Relaxed structures: HoPdBi

One point defect at a time was put into HoPdBi: Pd vacancy; Pd-on-Ho antisite. The perfect cell has 24 atoms. Its lattice was held, and the atoms relaxed.

HoPdBi (F-43m), spin-polarized, relaxed in PBEsol (our DFT code):
{"group": "F-43m", "cell": {"a": 6.65}, "sites": [["Bi", "4b", 0, 0, 0.5], ["Ho", "4a", 0, 0, 0], ["Pd", "4d", 0.25, 0.25, 0.75]]}

HoPdBi (F-43m), spin-polarized, relaxed in r2SCAN (VASP):
{"group": "F-43m", "cell": {"a": 6.72}, "sites": [["Bi", "4b", 0, 0, 0.5], ["Ho", "4a", 0, 0, 0], ["Pd", "4d", 0.25, 0.25, 0.75]]}

A neutral Pd vacancy in HoPdBi (F-43m), 24-atom cell, spin-polarized, relaxed in PBEsol (our DFT code):
{"group": "F-43m", "cell": {"a": 13.3}, "sites": [["Bi", "16e", 0.1236, 0.1236, 0.3764], ["Bi", "16e", 0.124, 0.124, 0.876], ["Ho", "16e", 0.1246, 0.1246, 0.1246], ["Ho", "16e", 0.1315, 0.1315, 0.6315], ["Pd", "4c", 0.25, 0.25, 0.25], ["Pd", "24f", 0, 0, 0.2525]]}
